Relaxed structures: Nb

Films of Nb with (001) faces were cut to different thicknesses. Each has the bulk's composition, and bare surfaces. The in-plane lattice was held at the bulk's, and all atoms relaxed.

The (001) surface of Nb (Im-3m), 4.9 Å film, relaxed in PBEsol:
3
Lattice="3.2705 0 0 0 3.2705 0 0 0 16.2669" pbc="T T F"
Nb 1.635 1.635 6.708
Nb 0 0 8.133
Nb 1.635 1.635 9.559

The (001) surface of Nb (Im-3m), 8.2 Å film, relaxed in PBEsol:
5
Lattice="3.2705 0 0 0 3.2705 0 0 0 19.5337" pbc="T T F"
Nb 1.635 1.635 6.697
Nb 0 0 8.1
Nb 1.635 1.635 9.767
Nb 0 0 11.434
Nb 1.635 1.635 12.837

The (001) surface of Nb (Im-3m), 11.4 Å film, relaxed in PBEsol:
7
Lattice="3.2705 0 0 0 3.2705 0 0 0 22.8006" pbc="T T F"
Nb 1.635 1.635 6.677
Nb 0 0 8.111
Nb 1.635 1.635 9.764
Nb 0 0 11.4
Nb 1.635 1.635 13.037
Nb 0 0 14.69
Nb 1.635 1.635 16.123

The (001) surface of Nb (Im-3m), 14.7 Å film, relaxed in PBEsol:
9
Lattice="3.2705 0 0 0 3.2705 0 0 0 26.0674" pbc="T T F"
Nb 1.635 1.635 6.648
Nb 0 0 8.096
Nb 1.635 1.635 9.714
Nb 0 0 11.422
Nb 1.635 1.635 13.034
Nb 0 0 14.645
Nb 1.635 1.635 16.353
Nb 0 0 17.971
Nb 1.635 1.635 19.419
